Relaxed structures: KNaAl2Si2

In KNaAl2Si2, one Al atom in 16 was replaced by Ga, Ge or Sn. All runs used one cell of 48 atoms, in which the atoms and the lattice relaxed.

KNaAl2Si2 (P4mm), relaxed in PBEsol (our DFT code):
{"group": "P4mm", "cell": {"a": 4.157, "c": 7.934}, "sites": [["Al", "2c", 0, 0.5, 0.6277], ["K", "1a", 0, 0, 0.9971], ["Na", "1b", 0.5, 0.5, 0.3044], ["Si", "1a", 0, 0, 0.4352], ["Si", "1b", 0.5, 0.5, 0.8166]]}

KNaAl2Si2 (P4mm), relaxed in N12 (VASP):
{"group": "P4mm", "cell": {"a": 4.116, "c": 7.947}, "sites": [["Al", "2c", 0, 0.5, 0.6254], ["K", "1a", 0, 0, 0.9916], ["Na", "1b", 0.5, 0.5, 0.3214], ["Si", "1a", 0, 0, 0.4351], ["Si", "1b", 0.5, 0.5, 0.81]]}

KNaAl2Si2 (P4mm), relaxed in r2SCAN+D3(BJ) (our DFT code):
{"group": "P4mm", "cell": {"a": 4.147, "c": 7.885}, "sites": [["Al", "2c", 0, 0.5, 0.6275], ["K", "1a", 0, 0, 0.0001], ["Na", "1b", 0.5, 0.5, 0.3025], ["Si", "1a", 0, 0, 0.4349], ["Si", "1b", 0.5, 0.5, 0.8164]]}

KNaAl2Si2 (P4mm), relaxed in LDA (CP2K):
{"group": "P4mm", "cell": {"a": 4.118, "c": 7.705}, "sites": [["Al", "2c", 0, 0.5, 0.6299], ["K", "1a", 0, 0, 0.9987], ["Na", "1b", 0.5, 0.5, 0.292], ["Si", "1a", 0, 0, 0.4353], ["Si", "1b", 0.5, 0.5, 0.823]]}

Ga substituting for Al in KNaAl2Si2 (P4mm), 1 in 16, relaxed in r2SCAN (our DFT code):
{"group": "Fmm2", "cell": {"a": 16.636, "b": 16.676, "c": 16.145}, "sites": [["Al", "4a", 0, 0, 0.9374], ["Al", "8b", 0.25, 0.25, 0.438], ["Al", "8c", 0, 0.2499, 0.4383], ["Al", "8d", 0.2499, 0, 0.4373], ["Al", "16e", 0.125, 0.1251, 0.938], ["Al", "16e", 0.1255, 0.1256, 0.4385], ["Ga", "4a", 0, 0, 0.4389], ["K", "8c", 0, 0.1245, 0.6232], ["K", "8c", 0, 0.1247, 0.124], ["K", "16e", 0.25, 0.1249, 0.6241], ["Na", "8d", 0.1236, 0, 0.2824], ["Na", "8d", 0.1249, 0, 0.7802], ["Na", "16e", 0.125, 0.2498, 0.2802], ["Si", "8c", 0, 0.1253, 0.8433], ["Si", "8c", 0, 0.1255, 0.3438], ["Si", "8d", 0.1252, 0, 0.0297], ["Si", "8d", 0.1256, 0, 0.5303], ["Si", "16e", 0.1251, 0.2497, 0.0305], ["Si", "16e", 0.2499, 0.1251, 0.8432]]}

Ga substituting for Al in KNaAl2Si2 (P4mm), 1 in 16, relaxed in PBEsol (our DFT code):
{"group": "Fmm2", "cell": {"a": 16.563, "b": 16.679, "c": 15.859}, "sites": [["Al", "4a", 0, 0, 0.311], ["Al", "8b", 0.25, 0.25, 0.3105], ["Al", "8c", 0, 0.25, 0.8111], ["Al", "8d", 0.2499, 0, 0.8101], ["Al", "16e", 0.1251, 0.125, 0.3119], ["Al", "16e", 0.1255, 0.1255, 0.8115], ["Ga", "4a", 0, 0, 0.8095], ["K", "8d", 0.1244, 0, 0.6272], ["K", "8d", 0.1248, 0, 0.1264], ["K", "16e", 0.1249, 0.2499, 0.6263], ["Na", "8c", 0, 0.1239, 0.9715], ["Na", "8c", 0, 0.1249, 0.4735], ["Na", "16e", 0.2497, 0.125, 0.9734], ["Si", "8c", 0, 0.1251, 0.217], ["Si", "8c", 0, 0.1256, 0.7164], ["Si", "8d", 0.1254, 0, 0.9069], ["Si", "8d", 0.1254, 0, 0.4075], ["Si", "16e", 0.1251, 0.2499, 0.4076], ["Si", "16e", 0.2497, 0.1251, 0.2162]]}

Ga substituting for Al in KNaAl2Si2 (P4mm), 1 in 16, relaxed in N12 (VASP):
{"group": "Fmm2", "cell": {"a": 16.412, "b": 16.536, "c": 15.857}, "sites": [["Al", "4a", 0, 0, 0.312], ["Al", "8b", 0.25, 0.25, 0.3115], ["Al", "8c", 0, 0.2498, 0.3122], ["Al", "8d", 0.2499, 0, 0.3112], ["Al", "16e", 0.1251, 0.125, 0.313], ["Al", "16e", 0.1255, 0.1254, 0.8128], ["Ga", "4a", 0, 0, 0.8106], ["K", "8d", 0.1246, 0, 0.6296], ["K", "8d", 0.1248, 0, 0.1291], ["K", "16e", 0.125, 0.25, 0.129], ["Na", "8c", 0, 0.1243, 0.9635], ["Na", "8c", 0, 0.1249, 0.4652], ["Na", "16e", 0.2499, 0.125, 0.9652], ["Si", "8c", 0, 0.125, 0.2201], ["Si", "8c", 0, 0.1261, 0.7196], ["Si", "8d", 0.1252, 0, 0.4076], ["Si", "8d", 0.126, 0, 0.9073], ["Si", "16e", 0.1252, 0.2498, 0.4077], ["Si", "16e", 0.2497, 0.125, 0.2194]]}

Ga substituting for Al in KNaAl2Si2 (P4mm), 1 in 16, relaxed in r2SCAN+D3(BJ) (our DFT code):
{"group": "Fmm2", "cell": {"a": 16.563, "b": 16.598, "c": 15.778}, "sites": [["Al", "4a", 0, 0, 0.3115], ["Al", "8b", 0.25, 0.25, 0.311], ["Al", "8c", 0, 0.25, 0.8117], ["Al", "8d", 0.2499, 0, 0.8107], ["Al", "16e", 0.1251, 0.125, 0.3117], ["Al", "16e", 0.1255, 0.1255, 0.8113], ["Ga", "4a", 0, 0, 0.81], ["K", "8d", 0.1244, 0, 0.6257], ["K", "8d", 0.1247, 0, 0.125], ["K", "16e", 0.1249, 0.25, 0.6248], ["Na", "8c", 0, 0.1238, 0.972], ["Na", "8c", 0, 0.1249, 0.4741], ["Na", "16e", 0.2498, 0.125, 0.9741], ["Si", "8c", 0, 0.1251, 0.2173], ["Si", "8c", 0, 0.1256, 0.7167], ["Si", "8d", 0.1254, 0, 0.4078], ["Si", "8d", 0.1254, 0, 0.9072], ["Si", "16e", 0.1251, 0.2499, 0.4078], ["Si", "16e", 0.2497, 0.1251, 0.2165]]}

Ga substituting for Al in KNaAl2Si2 (P4mm), 1 in 16, relaxed in HSE06 (our DFT code):
{"group": "Fmm2", "cell": {"a": 16.541, "b": 16.738, "c": 16.216}, "sites": [["Al", "4a", 0, 0, 0.9364], ["Al", "8b", 0.25, 0.25, 0.4369], ["Al", "8c", 0, 0.2499, 0.4371], ["Al", "8d", 0.25, 0, 0.9361], ["Al", "16e", 0.125, 0.1251, 0.9391], ["Al", "16e", 0.1255, 0.1255, 0.4395], ["Ga", "4a", 0, 0, 0.4377], ["K", "8c", 0, 0.1246, 0.6236], ["K", "8c", 0, 0.1249, 0.1242], ["K", "16e", 0.25, 0.125, 0.1245], ["Na", "8d", 0.1237, 0, 0.282], ["Na", "8d", 0.1249, 0, 0.78], ["Na", "16e", 0.1251, 0.2499, 0.2801], ["Si", "8c", 0, 0.1252, 0.8434], ["Si", "8c", 0, 0.1255, 0.3438], ["Si", "8d", 0.1252, 0, 0.0296], ["Si", "8d", 0.1258, 0, 0.5303], ["Si", "16e", 0.1251, 0.2497, 0.0303], ["Si", "16e", 0.2499, 0.1252, 0.8433]]}

Ga substituting for Al in KNaAl2Si2 (P4mm), 1 in 16, relaxed in r2SCANh (our DFT code):
{"group": "Fmm2", "cell": {"a": 16.543, "b": 16.73, "c": 16.128}, "sites": [["Al", "4a", 0, 0, 0.9365], ["Al", "8b", 0.25, 0.25, 0.4371], ["Al", "8c", 0, 0.2499, 0.4373], ["Al", "8d", 0.25, 0, 0.4364], ["Al", "16e", 0.125, 0.1251, 0.939], ["Al", "16e", 0.1255, 0.1255, 0.4394], ["Ga", "4a", 0, 0, 0.4378], ["K", "8c", 0, 0.1245, 0.6233], ["K", "8c", 0, 0.1248, 0.124], ["K", "16e", 0.25, 0.1249, 0.6242], ["Na", "8d", 0.1236, 0, 0.2822], ["Na", "8d", 0.1249, 0, 0.78], ["Na", "16e", 0.125, 0.2498, 0.2801], ["Si", "8c", 0, 0.1253, 0.8433], ["Si", "8c", 0, 0.1254, 0.3438], ["Si", "8d", 0.1252, 0, 0.0298], ["Si", "8d", 0.1256, 0, 0.5303], ["Si", "16e", 0.1251, 0.2497, 0.0305], ["Si", "16e", 0.2499, 0.1251, 0.8432]]}

Ga substituting for Al in KNaAl2Si2 (P4mm), 1 in 16, relaxed in LDA (CP2K):
{"group": "Fmm2", "cell": {"a": 16.41, "b": 16.528, "c": 15.409}, "sites": [["Al", "4a", 0, 0, 0.3101], ["Al", "8b", 0.25, 0.25, 0.3093], ["Al", "8c", 0, 0.25, 0.3101], ["Al", "8d", 0.2499, 0, 0.8088], ["Al", "16e", 0.1251, 0.125, 0.3109], ["Al", "16e", 0.1256, 0.1256, 0.8105], ["Ga", "4a", 0, 0, 0.8083], ["K", "8d", 0.1242, 0, 0.6267], ["K", "8d", 0.1247, 0, 0.1256], ["K", "16e", 0.1248, 0.25, 0.1255], ["Na", "8c", 0, 0.1238, 0.9768], ["Na", "8c", 0, 0.1249, 0.4797], ["Na", "16e", 0.2498, 0.125, 0.9797], ["Si", "8c", 0, 0.125, 0.214], ["Si", "8c", 0, 0.1258, 0.7133], ["Si", "8d", 0.1255, 0, 0.9069], ["Si", "8d", 0.1255, 0, 0.4076], ["Si", "16e", 0.1252, 0.2498, 0.4076], ["Si", "16e", 0.2497, 0.1251, 0.213]]}

Ge substituting for Al in KNaAl2Si2 (P4mm), 1 in 16, relaxed in r2SCAN (our DFT code) (doubtful: the k-mesh, or the interpolation on it, may be too coarse):
{"group": "Fmm2", "cell": {"a": 16.686, "b": 16.691, "c": 16.104}, "sites": [["Al", "4a", 0, 0, 0.312], ["Al", "8b", 0.25, 0.25, 0.3116], ["Al", "8c", 0, 0.2489, 0.3141], ["Al", "8d", 0.2494, 0, 0.31], ["Al", "16e", 0.1248, 0.1246, 0.3119], ["Al", "16e", 0.1276, 0.1277, 0.8118], ["Ge", "4a", 0, 0, 0.8117], ["K", "8d", 0.1244, 0, 0.6276], ["K", "8d", 0.1244, 0, 0.125], ["K", "16e", 0.1244, 0.2492, 0.6261], ["Na", "8c", 0, 0.1237, 0.4694], ["Na", "8c", 0, 0.125, 0.968], ["Na", "16e", 0.25, 0.1253, 0.9703], ["Si", "8c", 0, 0.1251, 0.2194], ["Si", "8c", 0, 0.1254, 0.722], ["Si", "8d", 0.1248, 0, 0.9039], ["Si", "8d", 0.1257, 0, 0.4075], ["Si", "16e", 0.1255, 0.2489, 0.4073], ["Si", "16e", 0.2487, 0.1254, 0.2187]]}

Ge substituting for Al in KNaAl2Si2 (P4mm), 1 in 16, relaxed in PBEsol (our DFT code) (doubtful: the k-mesh, or the interpolation on it, may be too coarse):
{"group": "Fmm2", "cell": {"a": 16.646, "b": 16.656, "c": 15.846}, "sites": [["Al", "4a", 0, 0, 0.3111], ["Al", "8b", 0.25, 0.25, 0.3108], ["Al", "8c", 0, 0.2489, 0.3134], ["Al", "8d", 0.2494, 0, 0.3092], ["Al", "16e", 0.1248, 0.1245, 0.3111], ["Al", "16e", 0.1275, 0.1276, 0.8111], ["Ge", "4a", 0, 0, 0.8109], ["K", "8d", 0.1244, 0, 0.628], ["K", "8d", 0.1245, 0, 0.1251], ["K", "16e", 0.1244, 0.2491, 0.6265], ["Na", "8c", 0, 0.1236, 0.4725], ["Na", "8c", 0, 0.1254, 0.9716], ["Na", "16e", 0.25, 0.1253, 0.4735], ["Si", "8c", 0, 0.1251, 0.2162], ["Si", "8c", 0, 0.1255, 0.7192], ["Si", "8d", 0.1247, 0, 0.9046], ["Si", "8d", 0.1257, 0, 0.4086], ["Si", "16e", 0.1255, 0.2488, 0.4082], ["Si", "16e", 0.2487, 0.1254, 0.2156]]}

Ge substituting for Al in KNaAl2Si2 (P4mm), 1 in 16, relaxed in N12 (VASP) (doubtful: the k-mesh, or the interpolation on it, may be too coarse):
{"group": "Fmm2", "cell": {"a": 16.424, "b": 16.516, "c": 15.914}, "sites": [["Al", "4a", 0, 0, 0.3118], ["Al", "8b", 0.25, 0.25, 0.3117], ["Al", "8c", 0, 0.2488, 0.3141], ["Al", "8d", 0.2494, 0, 0.3101], ["Al", "16e", 0.1248, 0.1246, 0.3128], ["Al", "16e", 0.1273, 0.1275, 0.8128], ["Ge", "4a", 0, 0, 0.8116], ["K", "8d", 0.1245, 0, 0.128], ["K", "8d", 0.1247, 0, 0.63], ["K", "16e", 0.1246, 0.2492, 0.6292], ["Na", "8c", 0, 0.1238, 0.4641], ["Na", "8c", 0, 0.126, 0.9639], ["Na", "16e", 0.25, 0.1251, 0.4647], ["Si", "8c", 0, 0.1251, 0.2195], ["Si", "8c", 0, 0.1259, 0.7226], ["Si", "8d", 0.1251, 0, 0.9045], ["Si", "8d", 0.1255, 0, 0.4084], ["Si", "16e", 0.1255, 0.2489, 0.4083], ["Si", "16e", 0.2488, 0.1254, 0.2192]]}

Ge substituting for Al in KNaAl2Si2 (P4mm), 1 in 16, relaxed in r2SCAN+D3(BJ) (our DFT code) (doubtful: the k-mesh, or the interpolation on it, may be too coarse):
{"group": "Fmm2", "cell": {"a": 16.609, "b": 16.616, "c": 15.741}, "sites": [["Al", "4a", 0, 0, 0.3114], ["Al", "8b", 0.25, 0.25, 0.311], ["Al", "8c", 0, 0.2489, 0.3135], ["Al", "8d", 0.2494, 0, 0.3094], ["Al", "16e", 0.1248, 0.1246, 0.3113], ["Al", "16e", 0.1275, 0.1276, 0.8112], ["Ge", "4a", 0, 0, 0.8109], ["K", "8d", 0.1242, 0, 0.6266], ["K", "8d", 0.1244, 0, 0.1237], ["K", "16e", 0.1243, 0.2492, 0.6251], ["Na", "8c", 0, 0.1237, 0.4735], ["Na", "8c", 0, 0.1251, 0.9722], ["Na", "16e", 0.2499, 0.1253, 0.9745], ["Si", "8c", 0, 0.1251, 0.2165], ["Si", "8c", 0, 0.1255, 0.7191], ["Si", "8d", 0.1247, 0, 0.9049], ["Si", "8d", 0.1258, 0, 0.4086], ["Si", "16e", 0.1255, 0.249, 0.4083], ["Si", "16e", 0.2488, 0.1253, 0.2157]]}

Ge substituting for Al in KNaAl2Si2 (P4mm), 1 in 16, relaxed in HSE06 (our DFT code):
{"group": "Fmm2", "cell": {"a": 16.639, "b": 16.703, "c": 16.179}, "sites": [["Al", "4a", 0, 0, 0.3114], ["Al", "8b", 0.25, 0.25, 0.3113], ["Al", "8c", 0, 0.249, 0.3138], ["Al", "8d", 0.2495, 0, 0.3095], ["Al", "16e", 0.1248, 0.1246, 0.3124], ["Al", "16e", 0.1274, 0.1276, 0.8122], ["Ge", "4a", 0, 0, 0.8111], ["K", "8d", 0.1243, 0, 0.1249], ["K", "8d", 0.1246, 0, 0.627], ["K", "16e", 0.1245, 0.2492, 0.6259], ["Na", "8c", 0, 0.1236, 0.4693], ["Na", "8c", 0, 0.1254, 0.9686], ["Na", "16e", 0.25, 0.1254, 0.9702], ["Si", "8c", 0, 0.1252, 0.2196], ["Si", "8c", 0, 0.1253, 0.7221], ["Si", "8d", 0.1245, 0, 0.9038], ["Si", "8d", 0.1259, 0, 0.4073], ["Si", "16e", 0.1255, 0.249, 0.4073], ["Si", "16e", 0.2488, 0.1254, 0.2189]]}

Ge substituting for Al in KNaAl2Si2 (P4mm), 1 in 16, relaxed in LDA (CP2K) (doubtful: the k-mesh, or the interpolation on it, may be too coarse):
{"group": "Fmm2", "cell": {"a": 16.49, "b": 16.507, "c": 15.386}, "sites": [["Al", "4a", 0, 0, 0.3102], ["Al", "8b", 0.25, 0.25, 0.3096], ["Al", "8c", 0, 0.2487, 0.3125], ["Al", "8d", 0.2495, 0, 0.3079], ["Al", "16e", 0.1248, 0.1244, 0.31], ["Al", "16e", 0.1276, 0.1278, 0.8101], ["Ge", "4a", 0, 0, 0.8094], ["K", "8d", 0.1241, 0, 0.6274], ["K", "8d", 0.1246, 0, 0.124], ["K", "16e", 0.1243, 0.2491, 0.6259], ["Na", "8c", 0, 0.1236, 0.4786], ["Na", "8c", 0, 0.1255, 0.9777], ["Na", "16e", 0.2498, 0.1257, 0.4799], ["Si", "8c", 0, 0.1249, 0.213], ["Si", "8c", 0, 0.1258, 0.7161], ["Si", "8d", 0.1244, 0, 0.9044], ["Si", "8d", 0.1259, 0, 0.4087], ["Si", "16e", 0.1256, 0.2486, 0.4082], ["Si", "16e", 0.2486, 0.1254, 0.2123]]}

Sn substituting for Al in KNaAl2Si2 (P4mm), 1 in 16, relaxed in r2SCAN (our DFT code) (doubtful: the k-mesh, or the interpolation on it, may be too coarse):
{"group": "Fmm2", "cell": {"a": 16.767, "b": 16.791, "c": 16.075}, "sites": [["Al", "4a", 0, 0, 0.3111], ["Al", "8b", 0.25, 0.25, 0.3115], ["Al", "8c", 0, 0.2471, 0.3133], ["Al", "8d", 0.2479, 0, 0.3102], ["Al", "16e", 0.1243, 0.1242, 0.3114], ["Al", "16e", 0.1284, 0.1288, 0.812], ["K", "8d", 0.1247, 0, 0.6273], ["K", "8d", 0.1249, 0, 0.1257], ["K", "16e", 0.1257, 0.2493, 0.1258], ["Na", "8c", 0, 0.1237, 0.4699], ["Na", "8c", 0, 0.1272, 0.9708], ["Na", "16e", 0.2483, 0.1258, 0.4703], ["Si", "8c", 0, 0.1244, 0.2185], ["Si", "8c", 0, 0.1314, 0.7186], ["Si", "8d", 0.1246, 0, 0.4068], ["Si", "8d", 0.1311, 0, 0.9077], ["Si", "16e", 0.1253, 0.2485, 0.4068], ["Si", "16e", 0.2489, 0.1252, 0.2189], ["Sn", "4a", 0, 0, 0.8121]]}

Sn substituting for Al in KNaAl2Si2 (P4mm), 1 in 16, relaxed in PBEsol (our DFT code) (doubtful: the k-mesh, or the interpolation on it, may be too coarse):
{"group": "Fmm2", "cell": {"a": 16.735, "b": 16.747, "c": 15.815}, "sites": [["Al", "4a", 0, 0, 0.3101], ["Al", "8b", 0.25, 0.25, 0.3107], ["Al", "8c", 0, 0.2471, 0.3128], ["Al", "8d", 0.2478, 0, 0.3091], ["Al", "16e", 0.1243, 0.1242, 0.3104], ["Al", "16e", 0.1285, 0.1286, 0.8114], ["K", "8d", 0.1246, 0, 0.6276], ["K", "8d", 0.1249, 0, 0.1258], ["K", "16e", 0.1257, 0.2496, 0.1262], ["Na", "8c", 0, 0.1236, 0.4729], ["Na", "8c", 0, 0.1276, 0.9745], ["Na", "16e", 0.2481, 0.1259, 0.4737], ["Si", "8c", 0, 0.1245, 0.2151], ["Si", "8c", 0, 0.1313, 0.7161], ["Si", "8d", 0.1246, 0, 0.4077], ["Si", "8d", 0.1317, 0, 0.9086], ["Si", "16e", 0.1253, 0.2484, 0.4076], ["Si", "16e", 0.2488, 0.1253, 0.2157], ["Sn", "4a", 0, 0, 0.8122]]}

Sn substituting for Al in KNaAl2Si2 (P4mm), 1 in 16, relaxed in N12 (VASP) (doubtful: the k-mesh, or the interpolation on it, may be too coarse):
{"group": "Fmm2", "cell": {"a": 16.518, "b": 16.608, "c": 15.886}, "sites": [["Al", "4a", 0, 0, 0.311], ["Al", "8b", 0.25, 0.25, 0.3118], ["Al", "8c", 0, 0.2473, 0.3139], ["Al", "8d", 0.2484, 0, 0.3103], ["Al", "16e", 0.1244, 0.1243, 0.3121], ["Al", "16e", 0.1281, 0.1288, 0.8131], ["K", "8d", 0.1248, 0, 0.1291], ["K", "8d", 0.1251, 0, 0.6295], ["K", "16e", 0.1259, 0.2492, 0.1289], ["Na", "8c", 0, 0.1235, 0.4641], ["Na", "8c", 0, 0.1284, 0.9665], ["Na", "16e", 0.2483, 0.1258, 0.4643], ["Si", "8c", 0, 0.1247, 0.2189], ["Si", "8c", 0, 0.1318, 0.7193], ["Si", "8d", 0.1248, 0, 0.4074], ["Si", "8d", 0.1311, 0, 0.9086], ["Si", "16e", 0.1254, 0.2484, 0.4079], ["Si", "16e", 0.2491, 0.1253, 0.2195], ["Sn", "4a", 0, 0, 0.8121]]}

Sn substituting for Al in KNaAl2Si2 (P4mm), 1 in 16, relaxed in r2SCAN+D3(BJ) (our DFT code) (doubtful: the k-mesh, or the interpolation on it, may be too coarse):
{"group": "Fmm2", "cell": {"a": 16.696, "b": 16.709, "c": 15.719}, "sites": [["Al", "4a", 0, 0, 0.3105], ["Al", "8b", 0.25, 0.25, 0.3109], ["Al", "8c", 0, 0.2472, 0.3127], ["Al", "8d", 0.2478, 0, 0.3095], ["Al", "16e", 0.1243, 0.1242, 0.3107], ["Al", "16e", 0.1285, 0.1287, 0.8114], ["K", "8d", 0.1246, 0, 0.6262], ["K", "8d", 0.1248, 0, 0.1246], ["K", "16e", 0.1256, 0.2494, 0.1248], ["Na", "8c", 0, 0.1238, 0.4739], ["Na", "8c", 0, 0.1272, 0.9751], ["Na", "16e", 0.2483, 0.1258, 0.4746], ["Si", "8c", 0, 0.1245, 0.2156], ["Si", "8c", 0, 0.1311, 0.7158], ["Si", "8d", 0.1246, 0, 0.4078], ["Si", "8d", 0.1313, 0, 0.9088], ["Si", "16e", 0.1253, 0.2486, 0.4077], ["Si", "16e", 0.2488, 0.1252, 0.2159], ["Sn", "4a", 0, 0, 0.8119]]}

Sn substituting for Al in KNaAl2Si2 (P4mm), 1 in 16, relaxed in HSE06 (our DFT code):
{"group": "Fmm2", "cell": {"a": 16.716, "b": 16.804, "c": 16.151}, "sites": [["Al", "4a", 0, 0, 0.3105], ["Al", "8b", 0.25, 0.25, 0.3112], ["Al", "8c", 0, 0.2471, 0.3131], ["Al", "8d", 0.2481, 0, 0.3097], ["Al", "16e", 0.1243, 0.1242, 0.3118], ["Al", "16e", 0.1283, 0.1288, 0.8125], ["K", "8d", 0.1248, 0, 0.6267], ["K", "8d", 0.1248, 0, 0.1255], ["K", "16e", 0.1257, 0.2493, 0.1255], ["Na", "8c", 0, 0.1236, 0.4697], ["Na", "8c", 0, 0.1276, 0.9711], ["Na", "16e", 0.2483, 0.1259, 0.4703], ["Si", "8c", 0, 0.1245, 0.2187], ["Si", "8c", 0, 0.1313, 0.719], ["Si", "8d", 0.1248, 0, 0.4065], ["Si", "8d", 0.1309, 0, 0.9076], ["Si", "16e", 0.1253, 0.2485, 0.4068], ["Si", "16e", 0.2489, 0.1253, 0.2191], ["Sn", "4a", 0, 0, 0.8118]]}

Sn substituting for Al in KNaAl2Si2 (P4mm), 1 in 16, relaxed in LDA (CP2K) (doubtful: the k-mesh, or the interpolation on it, may be too coarse):
{"group": "Fmm2", "cell": {"a": 16.587, "b": 16.588, "c": 15.365}, "sites": [["Al", "4a", 0, 0, 0.3088], ["Al", "8b", 0.25, 0.25, 0.3095], ["Al", "8c", 0, 0.2472, 0.3117], ["Al", "8d", 0.2475, 0, 0.3075], ["Al", "16e", 0.1242, 0.1242, 0.3091], ["Al", "16e", 0.1289, 0.1285, 0.8104], ["K", "8d", 0.1244, 0, 0.6269], ["K", "8d", 0.1249, 0, 0.1248], ["K", "16e", 0.1254, 0.25, 0.1257], ["Na", "8c", 0, 0.1236, 0.4786], ["Na", "8c", 0, 0.128, 0.981], ["Na", "16e", 0.2481, 0.1261, 0.4802], ["Si", "8c", 0, 0.1245, 0.2118], ["Si", "8c", 0, 0.1306, 0.7136], ["Si", "8d", 0.1246, 0, 0.4075], ["Si", "8d", 0.1321, 0, 0.9086], ["Si", "16e", 0.1254, 0.2482, 0.4074], ["Si", "16e", 0.2486, 0.1254, 0.2123], ["Sn", "4a", 0, 0, 0.8126]]}
